Relaxed structures: Sc2CSe

Films of Sc2CSe with (11-20) faces were cut to different thicknesses. Each has the bulk's composition, and bare surfaces. Indices refer to the conventional cell of the ordered crystal (R-3m). The in-plane lattice was held at the bulk's, and all atoms relaxed.

Sc2CSe (R-3m), relaxed in PBE (GPAW):
{"group": "R-3m", "cell": {"a": 3.503, "c": 18.447}, "sites": [["C", "3b", 0, 0, 0.5], ["Sc", "6c", 0, 0, 0.2323], ["Se", "3a", 0, 0, 0]]}

The (11-20) surface of Sc2CSe (R-3m), 3.5 Å film, relaxed in PBE (GPAW):
8
Lattice="6.4731 -0.0004 0 -1.8955 5.7639 0 0 0 14.7552" pbc="T T F"
Se -0.948 2.882 6.064
Sc 1.414 1.255 6.794
Sc 3.164 4.509 6.794
C 3.237 0 7.035
C 2.289 2.882 7.72
Sc 4.111 1.627 7.961
Sc 0.466 4.137 7.961
Se 0 0 8.692

The (11-20) surface of Sc2CSe (R-3m), 5.3 Å film, relaxed in PBE (GPAW):
12
Lattice="6.4731 -0.0004 0 -1.8955 5.7639 0 0 0 16.5105" pbc="T T F"
Se -0.948 2.882 6.143
Sc 1.601 1.364 6.621
Sc 2.976 4.399 6.621
C 3.237 0 6.775
Se 0 0 8.255
Sc 4.171 1.433 8.255
C 2.289 2.882 8.255
Sc 0.407 4.33 8.255
C 3.237 0 9.735
Sc 1.601 1.364 9.889
Sc 2.976 4.399 9.889
Se -0.948 2.882 10.368

The (11-20) surface of Sc2CSe (R-3m), 7.0 Å film, relaxed in PBE (GPAW):
16
Lattice="6.4731 -0.0004 0 -1.8955 5.7639 0 0 0 18.2657" pbc="T T F"
Se -0.948 2.882 6.132
Sc 1.529 1.395 6.657
Sc 3.049 4.368 6.657
C 3.237 0 6.862
C 2.289 2.882 8.042
Sc 4.118 1.449 8.13
Sc 0.459 4.314 8.13
Se 0 0 8.23
Se -0.948 2.882 10.035
Sc 1.407 1.433 10.136
Sc 3.171 4.331 10.136
C 3.237 0 10.223
C 2.289 2.882 11.403
Sc 3.997 1.486 11.609
Sc 0.581 4.277 11.609
Se 0 0 12.133
